Relaxed structures: RuCu4Al10

Biaxial strain was applied to RuCu4Al10 in the (0001) plane. Positive strain is tensile. Indices refer to the conventional cell of the ordered crystal (R-3m). On the cubic axes of the simpler crystal in which Cu and Ru aren't told apart, (0001) is of the type {111}. The atoms and the rest of the lattice relaxed, so that the only stress is the imposed one.

RuCu4Al10 (R-3m), +0.8% biaxial strain in the (0001) plane, relaxed in PBEsol (VASP):
{"group": "R-3m", "cell": {"a": 4.09, "c": 49.864}, "sites": [["Al", "6c", 0, 0, 0.0505], ["Al", "6c", 0, 0, 0.1501], ["Al", "6c", 0, 0, 0.2497], ["Al", "6c", 0, 0, 0.3503], ["Al", "6c", 0, 0, 0.451], ["Cu", "6c", 0, 0, 0.1999], ["Cu", "6c", 0, 0, 0.4013], ["Ru", "3a", 0, 0, 0]]}

RuCu4Al10 (R-3m), +1.6% biaxial strain in the (0001) plane, relaxed in PBEsol (VASP):
{"group": "R-3m", "cell": {"a": 4.122, "c": 49.579}, "sites": [["Al", "6c", 0, 0, 0.0507], ["Al", "6c", 0, 0, 0.15], ["Al", "6c", 0, 0, 0.25], ["Al", "6c", 0, 0, 0.3499], ["Al", "6c", 0, 0, 0.4512], ["Cu", "6c", 0, 0, 0.2], ["Cu", "6c", 0, 0, 0.4013], ["Ru", "3a", 0, 0, 0]]}

RuCu4Al10 (R-3m), +2.4% biaxial strain in the (0001) plane, relaxed in PBEsol (VASP):
{"group": "R-3m", "cell": {"a": 4.155, "c": 49.325}, "sites": [["Al", "6c", 0, 0, 0.0508], ["Al", "6c", 0, 0, 0.1499], ["Al", "6c", 0, 0, 0.2502], ["Al", "6c", 0, 0, 0.3495], ["Al", "6c", 0, 0, 0.4514], ["Cu", "6c", 0, 0, 0.2], ["Cu", "6c", 0, 0, 0.4012], ["Ru", "3a", 0, 0, 0]]}

RuCu4Al10 (R-3m), +2.4% biaxial strain in the (0001) plane, other dimensions held, relaxed in PBEsol (VASP):
{"group": "R-3m", "cell": {"a": 4.155, "c": 50.176}, "sites": [["Al", "6c", 0, 0, 0.0504], ["Al", "6c", 0, 0, 0.15], ["Al", "6c", 0, 0, 0.25], ["Al", "6c", 0, 0, 0.3497], ["Al", "6c", 0, 0, 0.4511], ["Cu", "6c", 0, 0, 0.2], ["Cu", "6c", 0, 0, 0.4012], ["Ru", "3a", 0, 0, 0]]}
